Relaxed structures: TiCuAl

In TiCuAl, every Cu atom was replaced by Ni, Rh or Ag. Each began in the structure of TiCuAl, and the atoms and the lattice relaxed within its symmetry.

TiAgAl (P3m1), held on the lattice of TiCuAl, relaxed in PBE:
{"group": "P3m1", "cell": {"a": 2.782, "c": 6.717}, "sites": [["Ag", "1c", "2/3", "1/3", 0.3398], ["Al", "1b", "1/3", "2/3", 0.6673], ["Ti", "1a", 0, 0, 0.993]]}
